Mg2Zn5S5Te2 (R3m)

This crystal was modelled from Cd2Zn5S5Te2 (R3m; itself made from ZnS by substitution) by replacing Cd by Mg.

The geometry is from r2SCAN (500 eV cutoff) under symmetry constraints. Values from the hybrid HSE06, PBEsol and the hybrid r2SCANh+SOC follow a separate relaxation.

Computing times, on virtual CPUs of a shared Intel Xeon server
Method | k-points | One run
r2SCAN | 7×7×7 | 2.6 min on 2 CPUs
PBEsol | 7×7×7 | 3.7 min on 1 CPU
r2SCANh+SOC | 4×4×4 | 7.6 min on 16 CPUs
HSE06 | 4×4×4 | 1.9 min on 4 CPUs
One run is the wall time to compute the 14-atom cell from scratch, at fixed geometry with those k-points, plus any analysis of its bands, orbitals and charges, which differs between methods. Semilocal runs correct the energies, forces and stresses of r2SCANh+SOC and HSE06 for a coarse k-mesh, and a single run's time leaves them out.

The formation energy's elemental references include the S8 molecule. r2SCANh is a global hybrid on r2SCAN. The HSE06 k-mesh is coarse, which can put its gap about 0.1 eV off.

Property | r2SCAN | HSE06 | PBEsol | r2SCANh+SOC
Band gap (eV) | 0.77 | 1.22 | 0.23 | 1.03
Formation energy (eV/atom) | −1.006 | −0.990 | −0.821 | n/a
Volume per atom (Å³) | 22.96 | 23.24 | 22.58 | 22.93
Bulk modulus (GPa) | n/a | n/a | 61 | n/a
Harmonic-mean electron mass (m_e) | 0.197 | 0.200 | n/a | n/a
Harmonic-mean hole mass (m_e) | 0.34 | 0.34 | n/a | n/a
Shear modulus (GPa) | n/a | n/a | 25 | n/a

In r2SCAN the gap is direct; the valence edge is mainly Te p; the conduction edge is mainly Zn s and S s.

At 0 K, r2SCAN finds no imaginary vibration at the zone centre.

The crystal is trigonal (R3m). Its primitive cell in extended XYZ format, in Å:
14
Lattice="-4.0248 0 0 2.0124 -3.4855 0 2.0124 1.1618 22.917" pbc="T T T"
S -2.012 -1.162 9.34
S 0 -2.324 12.359
S 2.012 -1.162 15.585
S 0 -2.324 18.613
S 0 0 21.851
Zn 0 -2.324 22.533
Zn 0 -2.324 3.321
Zn -2.012 -1.162 7.01
Zn 0 -2.324 10.019
Zn 0 -2.324 16.271
Mg 2.012 -1.162 13.124
Mg 0 0 19.389
Te 0 0 2.258
Te 0 -2.324 5.934

Mg has 4 S at 2.45 to 2.46 Å.